Hexagonal RbMgBO3 from first principles

This crystal was modelled from NaMgBO3 (C2/c) by replacing Na by Rb.

Method
PBEsol: plane-wave DFT (VASP), gave the structure
PBE0@PBE: hybrid DFT (GPAW), at the PBEsol geometry
MACE-MPA-0: machine-learned potential, relaxed for itself
r2SCAN+rVV10: meta-GGA DFT (VASP), relaxed for itself

Computing times, on virtual CPUs of a shared Intel Xeon server
Method | k-points | One run
PBEsol (VASP) | 6×6×5 | not given
r2SCAN+rVV10 (VASP) | 6×6×5 | not given
PBE0@PBE (GPAW) | 3×3×3 | 2.4 min on 4 CPUs
MACE-MPA-0 | n/a | under 1 s on 1 CPU
One run is the wall time to compute the 12-atom cell from scratch, at fixed geometry with those k-points, plus any analysis of its bands, orbitals and charges, which differs between methods.

Structure
data_RbMgBO3
_symmetry_space_group_name_H-M 'P63/mmc'
_symmetry_Int_Tables_number 194
_cell_length_a 5.325
_cell_length_b 5.325
_cell_length_c 5.648
_cell_angle_alpha 90
_cell_angle_beta 90
_cell_angle_gamma 120
loop_
_atom_site_label
_atom_site_fract_x
_atom_site_fract_y
_atom_site_fract_z
B1 0.6667 0.3333 0.25
O1 0.3617 0.1809 0.25
Rb1 0.3333 0.6667 0.25
Mg1 0 0 0

Stability
At 0 K, PBEsol finds no imaginary vibration at the zone centre, though MACE-MPA-0 finds a vibration that is very soft or unstable.

Properties
Band gap (eV): PBEsol gives 4.09, PBE0@PBE gives 6.86, r2SCAN+rVV10 gives 4.99
Formation energy (eV/atom): PBEsol gives −2.361, MACE-MPA-0 gives −2.387, r2SCAN+rVV10 gives −2.560
Volume per atom (Å³): PBEsol gives 11.56, MACE-MPA-0 gives 12.05, r2SCAN+rVV10 gives 11.48
Mean static permittivity: PBEsol gives 9.3
Bulk modulus (GPa): PBEsol gives 103, MACE-MPA-0 gives 89
Harmonic-mean electron mass (m_e): PBEsol gives 0.408, r2SCAN+rVV10 gives 0.415
Harmonic-mean hole mass (m_e): PBEsol gives 1.39, r2SCAN+rVV10 gives 1.44

In PBEsol the gap is direct; the valence edge is mainly O p; the conduction edge is mainly O s and Mg s.